Computed properties of SnCSi2O8 (P3m1)

This crystal was built from SnGeSi2O8 (P3m1; itself made from SiO2 by substitution) by replacing Ge by C.

Method
PBEsol: plane-wave DFT (our DFT code), gave the structure
PBE0@PBE: hybrid DFT (GPAW), at the PBEsol geometry
MACE-MPA-0+D3(BJ): machine-learned potential, relaxed for itself

Computing times, on virtual CPUs of a shared Intel Xeon (Granite Rapids) server
Method | k-points | One run
PBEsol (our DFT code) | 6×6×3 | 63 s on 1 CPU
PBE0@PBE (GPAW) | 3×3×2 | not given
MACE-MPA-0+D3(BJ) | n/a | under 1 s on 1 CPU
One run is the wall time to compute the 12-atom cell from scratch, at fixed geometry with those k-points, plus any analysis of its bands, orbitals and charges, which differs between methods.

A machine-learned potential finds that this structure, once disturbed, distorts and gains at least 148 meV per atom. The formation energy's elemental references include diamond-cubic C.

Structure
The crystal is trigonal (P3m1). Its primitive cell in POSCAR format:
SnCSi2O8
1.0
5.2791 0 0
-2.6395 4.5718 0
0 0 8.6891
O Si C Sn
8 2 1 1
Direct
0.3836 0.1918 0.0294
0.8331 0.6663 0.4835
0.8331 0.1669 0.4835
0.8082 0.1918 0.0294
0 0 0.7294
0.6667 0.3333 0.2381
0.3337 0.1669 0.4835
0.8082 0.6164 0.0294
0.6667 0.3333 0.4217
0 0 0.5437
0.6667 0.3333 0.0803
0 0 0.9482

Properties
Band gap (eV): PBEsol gives 2.67, PBE0@PBE gives 5.47
Formation energy (eV/atom): PBEsol gives −1.881, MACE-MPA-0+D3(BJ) gives −1.968
Volume per atom (Å³): PBEsol gives 17.48, MACE-MPA-0+D3(BJ) gives 17.61
Harmonic-mean electron mass (m_e): PBEsol gives 0.804

In PBEsol the gap is direct; the valence edge is mainly O p; the conduction edge is mainly Sn s and O s.

Stability
At 0 K, MACE-MPA-0+D3(BJ) finds it unstable, with imaginary vibration at the zone centre (down to 229i cm⁻¹).